Relaxed structures: SiGe

The crystal structure of SiGe was changed from zinc blende to wurtzite or NiAs type. The composition was held, and the atoms and the lattice relaxed within each structure's symmetry.

SiGe (P63mc), relaxed in r2SCAN (GPAW):
{"group": "P6_3mc", "cell": {"a": 3.914, "c": 6.468}, "sites": [["Ge", "2b", "1/3", "2/3", 0.0005], ["Si", "2b", "1/3", "2/3", 0.3745]]}
